Relaxed structures: MnNi3

In MnNi3, every Ni atom was replaced by Co, Pd or Pt. Each began in the structure of MnNi3, and the atoms and the lattice relaxed within its symmetry.

MnPd3 (Pm-3m), spin-polarized, relaxed in PBE (GPAW):
{"group": "Pm-3m", "cell": {"a": 3.922}, "sites": [["Mn", "1a", 0, 0, 0], ["Pd", "3c", 0, 0.5, 0.5]]}
